Magnetic moments of Cr3Au9B5 (Amm2)

The starting structure is that of Pt9Cu3B5 (P-62m), with Cu replaced by Cr, and Pt replaced by Au.

Method
VASP relaxed the atoms and the lattice in PBE, with PBE PAW potentials (B, Cr_pv, Au), a 520 eV cutoff, Gaussian smearing of 0.1 eV and 3×3×9 k-points along the computed cell's own vectors. The spins are collinear and spin–orbit coupling is left out, so no moment has an orbital part. An atom's moment is the part within a sphere round it, so the atoms' moments needn't add up to the cell's. In a test, such moments on V to Ni lay typically 0.2 to 0.4 μB from measured ordered moments. In a test, a search of spin orders like the one below ended with antiparallel spins for three in four known antiferromagnets, and with parallel ones for seven in eight ferromagnets.

Computing times, on virtual CPUs of a shared Intel Xeon server
Method | k-points | Work | Runs | Total CPU time
PBE (VASP) | 3×3×9 | 1 cell of 17 atoms, relaxed | 17 | 3.9 h
A total includes any relaxation, mostly from another method's geometry, and further runs for band edges, spin states, other properties or references, whose cells and meshes can differ.

A machine-learned potential finds that the relaxed structure, once disturbed, distorts and gains about 74 meV per atom or more. The atoms moved far, or the cell changed much in shape, as it relaxed. So its bonds may not be those of the starting structure. The PBE formation energy is against the pure elements, each relaxed by the same method, and has no fitted corrections. In a test on known compounds, such values lay typically 0.05 eV per atom from measured enthalpies, and over 0.18 in one case of ten.

Structure
The crystal is orthorhombic (Amm2). Its 17-atom cell in POSCAR format:
Cr3Au9B5
1.0
9.2925 0.2673 0
-4.4148 8.1812 0
0 0 3.1637
B Cr Au
5 3 9
Direct
0.7436 0.9412 0.5
0.9412 0.7436 0.5
0.2253 0.2253 0.5
0.6722 0.3264 0
0.3264 0.6722 0
0.6329 0.9935 0
0.9935 0.6329 0
0.3856 0.3856 0
0.6929 0.5132 0.5
0.494 0.1694 0.5
0.8294 0.2852 0.5
0.1694 0.494 0.5
0.2852 0.8294 0.5
0.5132 0.6929 0.5
0.2086 0.0358 0
0.0358 0.2086 0
0.8508 0.8508 0

Spin moments in μB, in the same order of atoms:
PBE: −0.14 −0.14 0.08 −0.02 −0.02 2.60 2.60 −3.04 −0.02 0.00 0.00 0.00 0.00 −0.02 0.00 0.00 −0.03

Results
Property | Method and value
Net spin moment of the 17-atom cell | PBE gives 1.89 μB
Formation energy | PBE gives 0.434 eV/atom
Volume | PBE gives 14.37 Å³ per atom

In PBE the state given has antiparallel spins that don't cancel, and no gap or one of under 0.1 eV. Its spins started with sizes of 3 μB on Cr. The crystal was first relaxed from a start with parallel spins, and one other pattern of signs was then tried at that geometry. That lay 57 meV per atom of Cr below the first state, so it was relaxed in its turn and is the one given. The first had parallel spins, with a net moment of 8.05 μB for this cell. An order that wasn't tried may lie lower. The relaxation kept the symmetry of the atoms and their starting spins. Any distortions of under 0.02 Å were then averaged out. The crystal started in the space group P-62m and ended in Amm2. That change may belong to this one state at 0 K, and need not be seen in a sample.

As the formation energy is positive, the crystal is unstable against its elements in this method.